Relaxed structures: ScGaAl2N4

Biaxial strain was applied to ScGaAl2N4 in the (001) plane. Positive strain is tensile. Indices refer to the conventional cell of the ordered crystal (Pmm2). On the tetragonal axes of the simpler crystal in which Sc and Ga aren't told apart, (001) is of the type {001}. The atoms and the rest of the lattice relaxed, so that the only stress is the imposed one.

ScGaAl2N4 (Pmm2), relaxed in r2SCAN (VASP):
{"group": "Pmm2", "cell": {"a": 3.197, "b": 6.41, "c": 4.539}, "sites": [["Al", "2h", 0.5, 0.2575, 0.4998], ["Ga", "1b", 0, 0.5, 0.0031], ["N", "1c", 0.5, 0, 0.7106], ["N", "1d", 0.5, 0.5, 0.7474], ["N", "2g", 0, 0.262, 0.2708], ["Sc", "1a", 0, 0, 0.9978]]}

ScGaAl2N4 (Pmm2), relaxed in PBEsol (Quantum ESPRESSO):
{"group": "Pmm2", "cell": {"a": 3.195, "b": 6.401, "c": 4.534}, "sites": [["Al", "2h", 0.5, 0.2569, 0.4998], ["Ga", "1b", 0, 0.5, 0.0024], ["N", "1c", 0.5, 0, 0.7145], ["N", "1d", 0.5, 0.5, 0.7481], ["N", "2g", 0, 0.2609, 0.2687], ["Sc", "1a", 0, 0, 0.9979]]}

ScGaAl2N4 (Pmm2), relaxed in vdW-DF2 (VASP):
{"group": "Pmm2", "cell": {"a": 3.261, "b": 6.518, "c": 4.645}, "sites": [["Al", "2h", 0.5, 0.2556, 0.4997], ["Ga", "1b", 0, 0.5, 0.0028], ["N", "1c", 0.5, 0, 0.7138], ["N", "1d", 0.5, 0.5, 0.7416], ["N", "2g", 0, 0.2586, 0.2728], ["Sc", "1a", 0, 0, 0.9968]]}

ScGaAl2N4 (Pmm2), +1.5% biaxial strain in the (001) plane, relaxed in r2SCAN (VASP):
{"group": "Pmm2", "cell": {"a": 3.245, "b": 6.506, "c": 4.452}, "sites": [["Al", "2h", 0.5, 0.258, 0.4997], ["Ga", "1b", 0, 0.5, 0.0034], ["N", "1c", 0.5, 0, 0.7095], ["N", "1d", 0.5, 0.5, 0.7471], ["N", "2g", 0, 0.2623, 0.2711], ["Sc", "1a", 0, 0, 0.9985]]}

ScGaAl2N4 (Pmm2), +1.5% biaxial strain in the (001) plane, relaxed in PBEsol (Quantum ESPRESSO):
{"group": "Pmm2", "cell": {"a": 3.242, "b": 6.497, "c": 4.444}, "sites": [["Al", "2h", 0.5, 0.2574, 0.4997], ["Ga", "1b", 0, 0.5, 0.0024], ["N", "1c", 0.5, 0, 0.7136], ["N", "1d", 0.5, 0.5, 0.7477], ["N", "2g", 0, 0.2613, 0.269], ["Sc", "1a", 0, 0, 0.9987]]}

ScGaAl2N4 (Pmm2), +1.5% biaxial strain in the (001) plane, relaxed in vdW-DF2 (VASP):
{"group": "Pmm2", "cell": {"a": 3.31, "b": 6.616, "c": 4.567}, "sites": [["Al", "2h", 0.5, 0.256, 0.4996], ["Ga", "1b", 0, 0.5, 0.003], ["N", "1c", 0.5, 0, 0.7133], ["N", "1d", 0.5, 0.5, 0.7411], ["N", "2g", 0, 0.2589, 0.273], ["Sc", "1a", 0, 0, 0.9973]]}

ScGaAl2N4 (Pmm2), +3% biaxial strain in the (001) plane, relaxed in r2SCAN (VASP):
{"group": "Pmm2", "cell": {"a": 3.293, "b": 6.602, "c": 4.357}, "sites": [["Al", "2h", 0.5, 0.2585, 0.4996], ["Ga", "1b", 0, 0.5, 0.0031], ["N", "1c", 0.5, 0, 0.7082], ["N", "1d", 0.5, 0.5, 0.7467], ["N", "2g", 0, 0.2627, 0.2716], ["Sc", "1a", 0, 0, 0.9997]]}

ScGaAl2N4 (Pmm2), +3% biaxial strain in the (001) plane, relaxed in PBEsol (Quantum ESPRESSO):
{"group": "Pmm2", "cell": {"a": 3.29, "b": 6.593, "c": 4.346}, "sites": [["Al", "2h", 0.5, 0.2578, 0.4996], ["Ga", "1b", 0, 0.5, 0.0024], ["N", "1c", 0.5, 0, 0.7124], ["N", "1d", 0.5, 0.5, 0.7474], ["N", "2g", 0, 0.2616, 0.2694], ["Sc", "1a", 0, 0, 0.9998]]}

ScGaAl2N4 (Pmm2), +3% biaxial strain in the (001) plane, relaxed in vdW-DF2 (VASP):
{"group": "Pmm2", "cell": {"a": 3.359, "b": 6.713, "c": 4.484}, "sites": [["Al", "2h", 0.5, 0.2564, 0.4996], ["Ga", "1b", 0, 0.5, 0.0033], ["N", "1c", 0.5, 0, 0.7127], ["N", "1d", 0.5, 0.5, 0.7406], ["N", "2g", 0, 0.2591, 0.2733], ["Sc", "1a", 0, 0, 0.9978]]}

ScGaAl2N4 (Pmm2), +4.5% biaxial strain in the (001) plane, relaxed in r2SCAN (VASP):
{"group": "Pmm2", "cell": {"a": 3.341, "b": 6.699, "c": 4.253}, "sites": [["Al", "2h", 0.5, 0.259, 0.4995], ["Ga", "1b", 0, 0.5, 0.003], ["N", "1c", 0.5, 0, 0.7064], ["N", "1d", 0.5, 0.5, 0.7464], ["N", "2g", 0, 0.2631, 0.2722], ["Sc", "1a", 0, 0, 0.001]]}

ScGaAl2N4 (Pmm2), +4.5% biaxial strain in the (001) plane, relaxed in PBEsol (Quantum ESPRESSO):
{"group": "Pmm2", "cell": {"a": 3.338, "b": 6.689, "c": 4.238}, "sites": [["Al", "2h", 0.5, 0.2583, 0.4995], ["Ga", "1b", 0, 0.5, 0.0025], ["N", "1c", 0.5, 0, 0.7107], ["N", "1d", 0.5, 0.5, 0.747], ["N", "2g", 0, 0.262, 0.2699], ["Sc", "1a", 0, 0, 0.0009]]}

ScGaAl2N4 (Pmm2), +4.5% biaxial strain in the (001) plane, relaxed in vdW-DF2 (VASP):
{"group": "Pmm2", "cell": {"a": 3.408, "b": 6.811, "c": 4.396}, "sites": [["Al", "2h", 0.5, 0.2569, 0.4995], ["Ga", "1b", 0, 0.5, 0.0036], ["N", "1c", 0.5, 0, 0.7119], ["N", "1d", 0.5, 0.5, 0.74], ["N", "2g", 0, 0.2594, 0.2736], ["Sc", "1a", 0, 0, 0.9984]]}

ScGaAl2N4 (Pmm2), +4.5% biaxial strain in the (001) plane, other dimensions held, relaxed in r2SCAN (VASP):
{"group": "Pmm2", "cell": {"a": 3.341, "b": 6.699, "c": 4.539}, "sites": [["Al", "2h", 0.5, 0.258, 0.4995], ["Ga", "1b", 0, 0.5, 0.0048], ["N", "1c", 0.5, 0, 0.7115], ["N", "1d", 0.5, 0.5, 0.7465], ["N", "2g", 0, 0.2618, 0.2704], ["Sc", "1a", 0, 0, 0.9973]]}

ScGaAl2N4 (Pmm2), +4.5% biaxial strain in the (001) plane, other dimensions held, relaxed in PBEsol (Quantum ESPRESSO):
{"group": "Pmm2", "cell": {"a": 3.338, "b": 6.689, "c": 4.534}, "sites": [["Al", "2h", 0.5, 0.2574, 0.4996], ["Ga", "1b", 0, 0.5, 0.0042], ["N", "1c", 0.5, 0, 0.7156], ["N", "1d", 0.5, 0.5, 0.7472], ["N", "2g", 0, 0.2606, 0.2682], ["Sc", "1a", 0, 0, 0.9974]]}

ScGaAl2N4 (Pmm2), +4.5% biaxial strain in the (001) plane, other dimensions held, relaxed in vdW-DF2 (VASP):
{"group": "Pmm2", "cell": {"a": 3.408, "b": 6.811, "c": 4.645}, "sites": [["Al", "2h", 0.5, 0.2558, 0.4996], ["Ga", "1b", 0, 0.5, 0.0043], ["N", "1c", 0.5, 0, 0.7158], ["N", "1d", 0.5, 0.5, 0.7395], ["N", "2g", 0, 0.2577, 0.2724], ["Sc", "1a", 0, 0, 0.9963]]}
